Relaxed structures: Ag

Films of Ag with (0001) faces were cut to different thicknesses. Each has the bulk's composition, and bare surfaces. The in-plane lattice was held at the bulk's, and all atoms relaxed.

The (0001) surface of Ag (P63/mmc), 4.8 Å film, relaxed in PBE (GPAW):
2
Lattice="2.9167 0 0 -1.4584 2.526 0 0 0 15.4173" pbc="T T F"
Ag 0 0 6.521
Ag 1.458 0.842 8.897

The (0001) surface of Ag (P63/mmc), 7.3 Å film, relaxed in PBE (GPAW):
3
Lattice="2.9167 0 0 -1.4584 2.526 0 0 0 17.8345" pbc="T T F"
Ag 0 0 6.524
Ag 1.458 0.842 8.917
Ag 0 0 11.311

The (0001) surface of Ag (P63/mmc), 12.1 Å film, relaxed in PBE (GPAW):
5
Lattice="2.9167 0 0 -1.4584 2.526 0 0 0 22.669" pbc="T T F"
Ag 0 0 6.507
Ag 1.458 0.842 8.923
Ag 0 0 11.335
Ag 0 1.684 13.746
Ag 0 0 16.162

The (0001) surface of Ag (P63/mmc), 16.9 Å film, relaxed in PBE (GPAW):
7
Lattice="2.9167 0 0 -1.4584 2.526 0 0 0 27.5035" pbc="T T F"
Ag 0 0 6.518
Ag 1.458 0.842 8.924
Ag 0 0 11.337
Ag 0 1.684 13.752
Ag 0 0 16.167
Ag 1.458 0.842 18.58
Ag 0 0 20.986
